Relaxed structures: CaYIr2Ga

Shear strain was applied to CaYIr2Ga between [001] and [100]. The strain is the decrease of the right angle between them, in hundredths of a radian. Indices refer to the conventional cell of the ordered crystal (Imm2). Only the atoms relaxed in the strained cells.

CaYIr2Ga (Imm2), relaxed in OFR2 (VASP):
{"group": "Imm2", "cell": {"a": 4.024, "b": 5.733, "c": 8.575}, "sites": [["Ca", "2a", 0, 0, 0.9992], ["Ga", "2b", 0, 0.5, 0.7951], ["Ir", "4d", 0, 0.2698, 0.2923], ["Y", "2a", 0, 0, 0.5936]]}

CaYIr2Ga (Imm2), +1.5% shear strain between [001] and [100], relaxed in r2SCAN (our DFT code):
{"group": "Cm", "cell": {"a": 9.491, "b": 5.769, "c": 4.041, "beta": 114.34}, "sites": [["Ca", "2a", 0.0011, 0, 0.0018], ["Ga", "2a", 0.2053, 0.5, 0.2052], ["Ir", "4b", 0.2078, 0.2305, 0.7076], ["Y", "2a", 0.4054, 0, 0.4052]]}

CaYIr2Ga (Imm2), +1.5% shear strain between [001] and [100], relaxed in PBEsol (our DFT code):
{"group": "Cm", "cell": {"a": 9.411, "b": 5.718, "c": 4.028, "beta": 114.48}, "sites": [["Ca", "2a", 0.0006, 0, 0.0014], ["Ga", "2a", 0.2054, 0.5, 0.2053], ["Ir", "4b", 0.2074, 0.2301, 0.7072], ["Y", "2a", 0.4065, 0, 0.4063]]}

CaYIr2Ga (Imm2), +1.5% shear strain between [001] and [100], relaxed in OFR2 (VASP):
{"group": "Cm", "cell": {"a": 9.418, "b": 5.733, "c": 4.024, "beta": 114.43}, "sites": [["Ca", "2a", 0.0008, 0, 0.0016], ["Ga", "2a", 0.2049, 0.5, 0.2048], ["Ir", "4b", 0.2077, 0.2303, 0.7074], ["Y", "2a", 0.4064, 0, 0.4062]]}

CaYIr2Ga (Imm2), +1.5% shear strain between [001] and [100], relaxed in HSE06 (our DFT code):
{"group": "Cm", "cell": {"a": 9.469, "b": 5.808, "c": 4.019, "beta": 114.25}, "sites": [["Ca", "2a", 0.0023, 0, 0.0028], ["Ga", "2a", 0.206, 0.5, 0.2061], ["Ir", "4b", 0.2084, 0.2349, 0.7082], ["Y", "2a", 0.4023, 0, 0.4021]]}

CaYIr2Ga (Imm2), +1.5% shear strain between [001] and [100], relaxed in HISS (our DFT code):
{"group": "Cm", "cell": {"a": 9.439, "b": 5.818, "c": 4.003, "beta": 114.23}, "sites": [["Ca", "2a", 0.0034, 0, 0.0039], ["Ga", "2a", 0.2066, 0.5, 0.2066], ["Ir", "4b", 0.2086, 0.2386, 0.7085], ["Y", "2a", 0.4003, 0, 0.3999]]}

CaYIr2Ga (Imm2), +3% shear strain between [001] and [100], relaxed in r2SCAN (our DFT code):
{"group": "Cm", "cell": {"a": 9.437, "b": 5.769, "c": 4.041, "beta": 113.63}, "sites": [["Ca", "2a", 0.0011, 0, 0.0025], ["Ga", "2a", 0.2053, 0.5, 0.2052], ["Ir", "4b", 0.2078, 0.2307, 0.7074], ["Y", "2a", 0.4053, 0, 0.405]]}

CaYIr2Ga (Imm2), +3% shear strain between [001] and [100], relaxed in PBEsol (our DFT code):
{"group": "Cm", "cell": {"a": 9.357, "b": 5.718, "c": 4.028, "beta": 113.77}, "sites": [["Ca", "2a", 0.0007, 0, 0.0023], ["Ga", "2a", 0.2054, 0.5, 0.2052], ["Ir", "4b", 0.2074, 0.2303, 0.707], ["Y", "2a", 0.4065, 0, 0.406]]}

CaYIr2Ga (Imm2), +3% shear strain between [001] and [100], relaxed in OFR2 (VASP):
{"group": "Cm", "cell": {"a": 9.364, "b": 5.733, "c": 4.025, "beta": 113.72}, "sites": [["Ca", "2a", 0.0008, 0, 0.0024], ["Ga", "2a", 0.2051, 0.5, 0.2049], ["Ir", "4b", 0.2076, 0.2304, 0.7071], ["Y", "2a", 0.4063, 0, 0.4058]]}

CaYIr2Ga (Imm2), +3% shear strain between [001] and [100], relaxed in HSE06 (our DFT code):
{"group": "Cm", "cell": {"a": 9.415, "b": 5.808, "c": 4.019, "beta": 113.54}, "sites": [["Ca", "2a", 0.0023, 0, 0.0035], ["Ga", "2a", 0.2061, 0.5, 0.2061], ["Ir", "4b", 0.2084, 0.2351, 0.708], ["Y", "2a", 0.4022, 0, 0.4018]]}

CaYIr2Ga (Imm2), +3% shear strain between [001] and [100], relaxed in HISS (our DFT code):
{"group": "Cm", "cell": {"a": 9.385, "b": 5.818, "c": 4.003, "beta": 113.52}, "sites": [["Ca", "2a", 0.0035, 0, 0.0044], ["Ga", "2a", 0.2066, 0.5, 0.2068], ["Ir", "4b", 0.2086, 0.2388, 0.7084], ["Y", "2a", 0.4002, 0, 0.3995]]}

CaYIr2Ga (Imm2), +4.5% shear strain between [001] and [100], relaxed in r2SCAN (our DFT code):
{"group": "Cm", "cell": {"a": 9.382, "b": 5.769, "c": 4.042, "beta": 112.91}, "sites": [["Ca", "2a", 0.0012, 0, 0.0033], ["Ga", "2a", 0.2053, 0.5, 0.2052], ["Ir", "4b", 0.2078, 0.2309, 0.7071], ["Y", "2a", 0.4052, 0, 0.4046]]}

CaYIr2Ga (Imm2), +4.5% shear strain between [001] and [100], relaxed in PBEsol (our DFT code):
{"group": "Cm", "cell": {"a": 9.303, "b": 5.718, "c": 4.029, "beta": 113.06}, "sites": [["Ca", "2a", 0.0008, 0, 0.0033], ["Ga", "2a", 0.2054, 0.5, 0.2051], ["Ir", "4b", 0.2074, 0.2305, 0.7067], ["Y", "2a", 0.4064, 0, 0.4056]]}

CaYIr2Ga (Imm2), +4.5% shear strain between [001] and [100], relaxed in OFR2 (VASP):
{"group": "Cm", "cell": {"a": 9.31, "b": 5.733, "c": 4.025, "beta": 113.01}, "sites": [["Ca", "2a", 0.0009, 0, 0.0034], ["Ga", "2a", 0.2051, 0.5, 0.2048], ["Ir", "4b", 0.2076, 0.2307, 0.7068], ["Y", "2a", 0.4062, 0, 0.4055]]}

CaYIr2Ga (Imm2), +4.5% shear strain between [001] and [100], relaxed in HSE06 (our DFT code):
{"group": "Cm", "cell": {"a": 9.361, "b": 5.808, "c": 4.02, "beta": 112.83}, "sites": [["Ca", "2a", 0.0024, 0, 0.0041], ["Ga", "2a", 0.2061, 0.5, 0.2062], ["Ir", "4b", 0.2084, 0.2354, 0.7078], ["Y", "2a", 0.4021, 0, 0.4014]]}

CaYIr2Ga (Imm2), +4.5% shear strain between [001] and [100], relaxed in HISS (our DFT code):
{"group": "Cm", "cell": {"a": 9.331, "b": 5.818, "c": 4.004, "beta": 112.8}, "sites": [["Ca", "2a", 0.0036, 0, 0.0049], ["Ga", "2a", 0.2067, 0.5, 0.2069], ["Ir", "4b", 0.2086, 0.2391, 0.7083], ["Y", "2a", 0.4001, 0, 0.399]]}
